Hexagonal YZrSnC from first principles

YZrSnC was built from ScZrSnC (P-6m2) by replacing Sc by Y.

How was it computed?
We optimised the atoms and lattice with plane-wave r2SCAN, keeping the symmetry. For comparison we relaxed it with PBEsol and the machine-learned potential PET-OMAD-S.

Computing times, on virtual CPUs of a shared AMD EPYC server
Method | k-points | One run
r2SCAN | 13×13×3 | 69 s on 1 CPU
PBEsol | 13×13×3 | 45 s on 1 CPU
r2SCAN+SOC | 13×13×3 | 2.6 min on 1 CPU
HSE06 | 11×11×3 | 53 s on 8 CPUs
PET-OMAD-S | n/a | under 1 s on 1 CPU
One run is the wall time to compute the 8-atom cell from scratch, at fixed geometry with those k-points, plus any analysis of its bands, orbitals and charges, which differs between methods.

The formation energy's elemental references include diamond-cubic C. The resistivity is only the part that phonons cause in a perfect, ordered crystal, by the Boltzmann equation with harmonic phonons and no thermal expansion. In tests, half of 74 compounds measured 1.1 to 2 times r2SCAN's value, or 1.2 to 2.1 times PBEsol's, in part from their defects. A quarter measured more, carbides often several times as much, and a few about a third less than was computed. The mean over directions is the inverse of the mean conductivity, and is near a polycrystal's value.

Where are the atoms?
The crystal is hexagonal (P-6m2). Its primitive cell in extended XYZ format, in Å:
8
Lattice="3.4819 0 0 -1.741 3.0154 0 0 0 15.2173" pbc="T T T"
C 1.741 1.005 3.545
C 1.741 1.005 11.672
Y 0 0 5.001
Y 0 0 10.217
Zr 0 2.01 2.401
Zr 0 2.01 12.816
Sn 0 0 0
Sn 0 2.01 7.609

What does the calculation predict?
Formation energy (eV/atom): r2SCAN gives −0.812, PBEsol gives −0.761, PET-OMAD-S gives −0.743
Volume per atom (Å³): r2SCAN gives 19.97, PBEsol gives 19.39, PET-OMAD-S gives 19.38
Resistivity from phonons at 300 K (mean over directions), in μΩ cm: r2SCAN gives 26.9, PBEsol gives 21.1
Bulk modulus (GPa): PBEsol gives 110, PET-OMAD-S gives 102

It has no band gap in r2SCAN, and the states at the Fermi level are mainly Zr d and Y d. It has none in HSE06 either.

What is known of its stability?
At 0 K, r2SCAN finds no imaginary vibration in a supercell of 256 atoms.